Relaxed structures: In4Ga3P7

In In4Ga3P7, every Ga atom was replaced by B, Al or Au. Each began in the structure of In4Ga3P7, and the atoms and the lattice relaxed within its symmetry.

In4Al3P7 (R3m), held on the lattice of In4Ga3P7, relaxed in PBE (VASP):
{"group": "R3m", "cell": {"a": 4.077, "c": 70.134}, "sites": [["Al", "3a", 0, 0, 0.0017], ["Al", "3a", 0, 0, 0.7127], ["Al", "3a", 0, 0, 0.8571], ["In", "3a", 0, 0, 0.1434], ["In", "3a", 0, 0, 0.2879], ["In", "3a", 0, 0, 0.4267], ["In", "3a", 0, 0, 0.5711], ["P", "3a", 0, 0, 0.0358], ["P", "3a", 0, 0, 0.1803], ["P", "3a", 0, 0, 0.3248], ["P", "3a", 0, 0, 0.4633], ["P", "3a", 0, 0, 0.6077], ["P", "3a", 0, 0, 0.7466], ["P", "3a", 0, 0, 0.891]]}
